Relaxed structures: MgZn7O8

In MgZn7O8, one O atom in 16 (next to 4 Zn) was replaced by N or P. All runs used one cell of 32 atoms, in which the atoms and the lattice relaxed.

MgZn7O8 (I-42m), relaxed in r2SCAN:
{"group": "I-42m", "cell": {"a": 4.554, "c": 18.204}, "sites": [["Mg", "2b", 0, 0, 0.5], ["O", "8i", 0.2488, 0.2488, 0.4378], ["O", "8i", 0.2498, 0.2498, 0.6875], ["Zn", "2a", 0, 0, 0], ["Zn", "4e", 0, 0, 0.2499], ["Zn", "8h", 0, 0.5, 0.125]]}

MgZn7O8 (I-42m), relaxed in PBEsol:
{"group": "I-42m", "cell": {"a": 4.551, "c": 18.191}, "sites": [["Mg", "2b", 0, 0, 0.5], ["O", "8i", 0.2495, 0.2495, 0.4376], ["O", "8i", 0.2497, 0.2497, 0.6876], ["Zn", "2a", 0, 0, 0], ["Zn", "4e", 0, 0, 0.2498], ["Zn", "8h", 0, 0.5, 0.1251]]}

N substituting for O (next to 4 Zn) in MgZn7O8 (I-42m), 1 in 16, spin-polarized, relaxed in r2SCAN:
32
Lattice="-4.515 4.515 -0.0002 -4.5311 -4.5311 0 2.2658 2.2654 9.2157" pbc="T T T"
Zn -0.001 0.001 0.007
Mg -2.26 2.26 0.007
O -3.392 -3.383 1.138
O -5.65 -1.143 1.138
O -1.148 -1.139 1.138
O -3.388 1.119 1.138
Zn -4.528 -2.27 2.306
Zn -6.816 -0.042 2.309
Zn -2.261 -0.003 2.306
Zn -4.489 2.285 2.309
O -5.653 1.122 3.429
O -3.394 -1.137 3.454
O -1.129 1.129 3.483
N -3.385 3.385 3.456
Zn -4.529 -0.003 4.598
Zn -6.775 2.244 4.602
Zn -2.287 2.287 4.612
Zn -4.485 4.485 4.61
O -1.143 -1.13 5.765
O -3.388 1.113 5.764
O 1.13 1.143 5.765
O -1.113 3.388 5.764
Zn -2.265 -0.008 6.924
Zn -4.522 2.25 6.909
Zn 0.008 2.265 6.924
Zn -2.25 4.522 6.909
O -3.401 -1.13 8.079
O -5.648 1.116 8.07
O -1.121 1.121 8.062
O -3.39 3.39 8.057
Zn -2.256 2.256 9.208
Mg -4.513 4.513 9.208

N substituting for O (next to 4 Zn) in MgZn7O8 (I-42m), 1 in 16, spin-polarized, relaxed in PBEsol:
32
Lattice="-4.5163 4.5163 -0.0002 -4.5226 -4.5226 0 2.2615 2.261 9.2103" pbc="T T T"
Zn -0.001 0.001 0.008
Mg -2.261 2.261 0.007
O -3.388 -3.38 1.143
O -5.641 -1.131 1.144
O -1.142 -1.134 1.143
O -3.391 1.118 1.144
Zn -4.525 -2.266 2.308
Zn -6.814 -0.038 2.31
Zn -2.256 0.002 2.308
Zn -4.484 2.291 2.31
O -5.65 1.128 3.428
O -3.389 -1.134 3.454
O -1.129 1.129 3.484
N -3.385 3.385 3.457
Zn -4.524 0.002 4.594
Zn -6.773 2.25 4.6
Zn -2.291 2.291 4.605
Zn -4.482 4.482 4.601
O -1.14 -1.127 5.761
O -3.388 1.114 5.76
O 1.127 1.14 5.761
O -1.114 3.388 5.76
Zn -2.263 -0.005 6.916
Zn -4.521 2.253 6.902
Zn 0.005 2.263 6.916
Zn -2.253 4.52 6.902
O -3.387 3.387 8.049
O -3.393 -1.129 8.071
O -5.648 1.125 8.061
O -1.125 1.125 8.053
Zn -2.257 2.257 9.202
Mg -4.514 4.514 9.202

P substituting for O (next to 4 Zn) in MgZn7O8 (I-42m), 1 in 16, spin-polarized, relaxed in r2SCAN:
32
Lattice="-4.5669 4.5669 -0.0026 -4.6007 -4.6007 0 2.3029 2.2978 9.3023" pbc="T T T"
Mg -2.292 2.292 0.041
Zn -4.559 4.559 0.041
O -3.44 -3.367 1.074
O -5.656 -1.168 1.079
O -1.234 -1.161 1.074
O -3.432 1.056 1.079
Zn -6.766 0.082 2.131
Zn -4.682 2.165 2.131
Zn -4.583 -2.305 2.326
Zn -2.296 -0.018 2.326
O -3.438 -1.162 3.485
O -5.724 1.123 3.456
O -1.14 1.14 3.525
P -3.424 3.424 3.472
Zn -4.587 -0.014 4.632
Zn -6.86 2.259 4.635
Zn -0.097 0.097 4.877
Zn -2.186 2.186 4.875
O -1.22 -1.173 5.885
O -3.454 1.059 5.881
O 1.173 1.22 5.885
O -1.059 3.454 5.881
Zn -4.595 2.251 6.984
Zn -2.251 4.595 6.984
Zn -2.347 -0.063 7.052
Zn 0.063 2.347 7.052
O -1.135 1.135 8.045
O -3.43 3.43 8.092
O -3.447 -1.154 8.237
O -5.718 1.117 8.178
Mg -0.024 0.024 9.195
Zn -2.261 2.261 9.192

P substituting for O (next to 4 Zn) in MgZn7O8 (I-42m), 1 in 16, spin-polarized, relaxed in PBEsol:
32
Lattice="-4.5644 4.5644 -0.0035 -4.5904 -4.5904 0 2.2987 2.2917 9.302" pbc="T T T"
Mg -2.293 2.293 0.043
Zn -4.555 4.555 0.039
O -3.436 -3.363 1.082
O -5.643 -1.159 1.086
O -1.228 -1.154 1.082
O -3.431 1.053 1.086
Zn -6.756 0.088 2.13
Zn -4.678 2.165 2.13
Zn -4.576 -2.3 2.331
Zn -2.291 -0.014 2.331
O -3.432 -1.159 3.487
O -5.717 1.127 3.46
O -1.139 1.139 3.521
P -3.42 3.42 3.474
Zn -4.579 -0.011 4.629
Zn -6.853 2.262 4.635
Zn -0.096 0.096 4.871
Zn -2.183 2.183 4.873
O -1.215 -1.171 5.882
O -3.452 1.06 5.878
O 1.171 1.215 5.882
O -1.06 3.452 5.878
Zn -2.343 -0.062 7.047
Zn -4.589 2.252 6.98
Zn 0.062 2.343 7.047
Zn -2.252 4.589 6.98
O -1.138 1.138 8.042
O -3.424 3.424 8.088
O -3.437 -1.153 8.235
O -5.713 1.123 8.172
Mg -0.023 0.023 9.194
Zn -2.259 2.259 9.191
